Relaxed structures: U2Co2In

The amount of Zn in U2Co2In was varied, by putting it in place of one In atom in cells of 30 and 20 atoms. In each cell the atoms and the lattice relaxed.

U2Co2In (P4/mbm), relaxed in SG4 (VASP):
{"group": "P4/mbm", "cell": {"a": 7.319, "c": 3.225}, "sites": [["Co", "4g", 0.1322, 0.6322, 0], ["In", "2a", 0, 0, 0], ["U", "4h", 0.1657, 0.3343, 0.5]]}

U2Co2In (P4/mbm), relaxed in HSE06 (our DFT code):
{"group": "P4/mbm", "cell": {"a": 7.314, "c": 3.244}, "sites": [["Co", "4g", 0.131, 0.631, 0], ["In", "2a", 0, 0, 0], ["U", "4h", 0.1691, 0.3309, 0.5]]}

Zn substituting for In in U2Co2In (P4/mbm), 16.7% Zn, relaxed in r2SCAN (our DFT code):
{"group": "P4/m", "cell": {"a": 7.345, "c": 9.748}, "sites": [["Co", "4j", 0.1288, 0.6366, 0], ["Co", "8l", 0.1309, 0.6318, 0.3317], ["In", "1c", 0.5, 0.5, 0], ["In", "2g", 0, 0, 0.3344], ["In", "2h", 0.5, 0.5, 0.3278], ["U", "4k", 0.1685, 0.3338, 0.5], ["U", "8l", 0.1643, 0.3257, 0.1632], ["Zn", "1a", 0, 0, 0]]}

Zn substituting for In in U2Co2In (P4/mbm), 16.7% Zn, relaxed in PBEsol (our DFT code):
{"group": "P4/m", "cell": {"a": 7.285, "c": 9.69}, "sites": [["Co", "4j", 0.1303, 0.6369, 0], ["Co", "8l", 0.1318, 0.6324, 0.3317], ["In", "1c", 0.5, 0.5, 0], ["In", "2g", 0, 0, 0.3341], ["In", "2h", 0.5, 0.5, 0.3276], ["U", "4k", 0.1675, 0.3349, 0.5], ["U", "8l", 0.1629, 0.3273, 0.1632], ["Zn", "1a", 0, 0, 0]]}

Zn substituting for In in U2Co2In (P4/mbm), 16.7% Zn, relaxed in SG4 (VASP):
{"group": "P4/m", "cell": {"a": 7.282, "c": 9.662}, "sites": [["Co", "4j", 0.13, 0.6357, 0], ["Co", "8l", 0.1315, 0.6321, 0.3315], ["In", "1c", 0.5, 0.5, 0], ["In", "2g", 0, 0, 0.3339], ["In", "2h", 0.5, 0.5, 0.3281], ["U", "4k", 0.167, 0.3351, 0.5], ["U", "8l", 0.1631, 0.3276, 0.1632], ["Zn", "1a", 0, 0, 0]]}

Zn substituting for In in U2Co2In (P4/mbm), 16.7% Zn, relaxed in r2SCAN+rVV10 (our DFT code):
{"group": "P4/m", "cell": {"a": 7.317, "c": 9.697}, "sites": [["Co", "4j", 0.129, 0.6363, 0], ["Co", "8l", 0.131, 0.6317, 0.3316], ["In", "1c", 0.5, 0.5, 0], ["In", "2g", 0, 0, 0.3343], ["In", "2h", 0.5, 0.5, 0.3276], ["U", "4k", 0.1685, 0.3339, 0.5], ["U", "8l", 0.1642, 0.3259, 0.1631], ["Zn", "1a", 0, 0, 0]]}

Zn substituting for In in U2Co2In (P4/mbm), 16.7% Zn, relaxed in HSE06 (our DFT code):
{"group": "P4/m", "cell": {"a": 7.305, "c": 9.653}, "sites": [["Co", "4j", 0.126, 0.6378, 0], ["Co", "8l", 0.1301, 0.6303, 0.3329], ["In", "1c", 0.5, 0.5, 0], ["In", "2g", 0, 0, 0.3335], ["In", "2h", 0.5, 0.5, 0.3279], ["U", "4k", 0.1709, 0.3311, 0.5], ["U", "8l", 0.1663, 0.324, 0.1625], ["Zn", "1a", 0, 0, 0]]}

Zn substituting for In in U2Co2In (P4/mbm), 25% Zn, relaxed in r2SCAN (our DFT code):
{"group": "P4/m", "cell": {"a": 7.329, "c": 6.488}, "sites": [["Co", "4j", 0.1299, 0.6368, 0], ["Co", "4k", 0.129, 0.6319, 0.5], ["In", "1b", 0, 0, 0.5], ["In", "1c", 0.5, 0.5, 0], ["In", "1d", 0.5, 0.5, 0.5], ["U", "8l", 0.1649, 0.3263, 0.2461], ["Zn", "1a", 0, 0, 0]]}

Zn substituting for In in U2Co2In (P4/mbm), 25% Zn, relaxed in PBEsol (our DFT code):
{"group": "P4/m", "cell": {"a": 7.273, "c": 6.442}, "sites": [["Co", "4j", 0.1311, 0.6374, 0], ["Co", "4k", 0.1301, 0.6321, 0.5], ["In", "1b", 0, 0, 0.5], ["In", "1c", 0.5, 0.5, 0], ["In", "1d", 0.5, 0.5, 0.5], ["U", "8l", 0.1636, 0.3279, 0.246], ["Zn", "1a", 0, 0, 0]]}

Zn substituting for In in U2Co2In (P4/mbm), 25% Zn, relaxed in SG4 (VASP):
{"group": "P4/m", "cell": {"a": 7.269, "c": 6.426}, "sites": [["Co", "4j", 0.1306, 0.6361, 0], ["Co", "4k", 0.1301, 0.6317, 0.5], ["In", "1b", 0, 0, 0.5], ["In", "1c", 0.5, 0.5, 0], ["In", "1d", 0.5, 0.5, 0.5], ["U", "8l", 0.1636, 0.3281, 0.2461], ["Zn", "1a", 0, 0, 0]]}

Zn substituting for In in U2Co2In (P4/mbm), 25% Zn, relaxed in r2SCAN+rVV10 (our DFT code):
{"group": "P4/m", "cell": {"a": 7.303, "c": 6.453}, "sites": [["Co", "4j", 0.13, 0.6365, 0], ["Co", "4k", 0.1294, 0.6317, 0.5], ["In", "1b", 0, 0, 0.5], ["In", "1c", 0.5, 0.5, 0], ["In", "1d", 0.5, 0.5, 0.5], ["U", "8l", 0.1649, 0.3265, 0.2461], ["Zn", "1a", 0, 0, 0]]}

Zn substituting for In in U2Co2In (P4/mbm), 25% Zn, relaxed in HSE06 (our DFT code):
{"group": "P4/m", "cell": {"a": 7.25, "c": 6.507}, "sites": [["Co", "4j", 0.13, 0.6381, 0], ["Co", "4k", 0.1283, 0.6331, 0.5], ["In", "1b", 0, 0, 0.5], ["In", "1c", 0.5, 0.5, 0], ["In", "1d", 0.5, 0.5, 0.5], ["U", "8l", 0.1679, 0.3231, 0.2467], ["Zn", "1a", 0, 0, 0]]}
